Relaxed structures: TaSiC2

One point defect at a time was put into TaSiC2: Si vacancy; Ta vacancy. The perfect cell has 32 atoms. Its lattice was held, and the atoms relaxed.

A neutral Ta vacancy in TaSiC2 (P63mc), 32-atom cell, relaxed in PBEsol (VASP):
{"group": "P3m1", "cell": {"a": 6.382, "c": 11.044}, "sites": [["C", "1a", 0, 0, 0.0167], ["C", "1a", 0, 0, 0.5152], ["C", "1b", "1/3", "2/3", 0.7305], ["C", "1c", "2/3", "1/3", 0.2426], ["C", "3d", 0.0021, 0.501, 0.5124], ["C", "3d", 0.1674, 0.3347, 0.2393], ["C", "3d", 0.3354, 0.1677, 0.7401], ["C", "3d", 0.5065, 0.0129, 0.014], ["Si", "1a", 0, 0, 0.191], ["Si", "1a", 0, 0, 0.6917], ["Si", "3d", 0.006, 0.503, 0.6924], ["Si", "3d", 0.5004, 0.0008, 0.1836], ["Ta", "1c", "2/3", "1/3", 0.4339], ["Ta", "3d", 0.166, 0.3319, 0.4319], ["Ta", "3d", 0.3353, 0.1677, 0.937]]}
